Orthorhombic In4AlN3Sb2 from first principles

In4AlN3Sb2 was derived from In4AlAs3Sb2 (Imm2; itself made from InAs by substitution) by replacing As by N.

How was it computed?
We optimised the atoms and lattice with plane-wave r2SCAN in our DFT code, keeping the symmetry. For comparison we relaxed it with the hybrid HSE06 (our DFT code) and PBEsol (our DFT code).

Computing times, on virtual CPUs of a shared Intel Xeon server
Method | k-points | One run
r2SCAN (our DFT code) | 9×9×9 | 4.2 min on 2 CPUs
PBEsol (our DFT code) | 9×9×9 | 2.5 min on 2 CPUs
MS0 (VASP) | 9×9×9 | not given
HSE06 (our DFT code) | 9×9×9 | 4.3 min on 16 CPUs
One run is the wall time to compute the 10-atom cell from scratch, at fixed geometry with those k-points, plus any analysis of its bands, orbitals and charges, which differs between methods.

An atom moved by 1.4 Å as the cell relaxed, so its bonds may not be those that it was built with. The cell's proportions changed by 53% as it relaxed. A machine-learned potential finds that this structure, once disturbed, distorts and gains at least 21 meV per atom. HSE06 tends to make a metal's bands too wide and its moments too large, so a GGA is often nearer to measurement. The density of states is a broadened average over interpolated bands, and can be 20% or more from the value at the Fermi level itself.

What does the calculation predict?
Formation energy (eV/atom): r2SCAN gives −0.087, HSE06 gives 0.019, PBEsol gives −0.021
Volume per atom (Å³): r2SCAN gives 21.09, HSE06 gives 20.92, PBEsol gives 20.55
Density of states at E_F (states/eV per atom): r2SCAN gives 0.17, HSE06 gives 0.14, PBEsol gives 0.18
Highest phonon at Γ (cm⁻¹): PBEsol gives 633

It has no band gap in r2SCAN, and the states at the Fermi level are mainly In p and Sb p. It has none in HSE06 either.

What is known of its stability?
At 0 K, r2SCAN finds a vibration that is very soft or unstable.

Where are the atoms?
{"space_group": "Imm2 (No. 44)", "abc_angstrom": [3.354, 3.452, 36.418], "angles": [90, 90, 90], "sites": [["Al", "2b", 0, 0.5, 0.0981], ["N", "2a", 0, 0, 0.7694], ["N", "2a", 0, 0, 0.1971], ["N", "2a", 0, 0, 0.6238], ["In", "2b", 0, 0.5, 0.4534], ["In", "2b", 0.5, 0, 0.305], ["In", "2b", 0, 0.5, 0.2329], ["In", "2b", 0.5, 0, 0.161], ["Sb", "2a", 0, 0, 0.0398], ["Sb", "2a", 0, 0, 0.3695]]}